Relaxed structures: In4PSb3

Biaxial strain was applied to In4PSb3 in the (010) plane. Positive strain is tensile. Indices refer to the conventional cell of the ordered crystal (Cm). On the cubic axes of the simpler crystal in which P and Sb aren't told apart, (010) is of the type {110}. The atoms and the rest of the lattice relaxed, so that the only stress is the imposed one.

In4PSb3 (Cm), +0.8% biaxial strain in the (010) plane, relaxed in PBEsol (VASP):
{"group": "Cm", "cell": {"a": 15.025, "b": 4.471, "c": 7.853, "beta": 100.11}, "sites": [["In", "2a", 0.2456, 0.5, 0.251], ["In", "2a", 0.2654, 0, 0.7532], ["In", "2a", 0.4938, 0.5, 0.9796], ["In", "2a", 0.4963, 0, 0.5204], ["P", "2a", 0.439, 0, 0.8139], ["Sb", "2a", 0.1851, 0, 0.0511], ["Sb", "2a", 0.1884, 0.5, 0.5701], ["Sb", "2a", 0.4363, 0.5, 0.3108]]}

In4PSb3 (Cm), +1.6% biaxial strain in the (010) plane, relaxed in PBEsol (VASP):
{"group": "Cm", "cell": {"a": 15.145, "b": 4.448, "c": 7.916, "beta": 100.11}, "sites": [["In", "2a", 0.2461, 0.5, 0.2518], ["In", "2a", 0.2655, 0, 0.754], ["In", "2a", 0.4941, 0.5, 0.9802], ["In", "2a", 0.4965, 0, 0.5211], ["P", "2a", 0.4386, 0, 0.813], ["Sb", "2a", 0.185, 0, 0.0506], ["Sb", "2a", 0.1882, 0.5, 0.5692], ["Sb", "2a", 0.4361, 0.5, 0.3102]]}

In4PSb3 (Cm), +2.4% biaxial strain in the (010) plane, relaxed in PBEsol (VASP):
{"group": "Cm", "cell": {"a": 15.264, "b": 4.426, "c": 7.978, "beta": 100.11}, "sites": [["In", "2a", 0.2466, 0.5, 0.2526], ["In", "2a", 0.2655, 0, 0.7547], ["In", "2a", 0.4943, 0.5, 0.9806], ["In", "2a", 0.4967, 0, 0.5218], ["P", "2a", 0.4383, 0, 0.8123], ["Sb", "2a", 0.1848, 0, 0.05], ["Sb", "2a", 0.1879, 0.5, 0.5682], ["Sb", "2a", 0.4359, 0.5, 0.3098]]}

In4PSb3 (Cm), +2.4% biaxial strain in the (010) plane, other dimensions held, relaxed in PBEsol (VASP):
{"group": "Cm", "cell": {"a": 15.264, "b": 4.496, "c": 7.978, "beta": 100.11}, "sites": [["In", "2a", 0.2461, 0.5, 0.2514], ["In", "2a", 0.2651, 0, 0.7536], ["In", "2a", 0.4941, 0.5, 0.98], ["In", "2a", 0.4965, 0, 0.521], ["P", "2a", 0.4384, 0, 0.8129], ["Sb", "2a", 0.1852, 0, 0.0511], ["Sb", "2a", 0.1884, 0.5, 0.5692], ["Sb", "2a", 0.4361, 0.5, 0.3109]]}
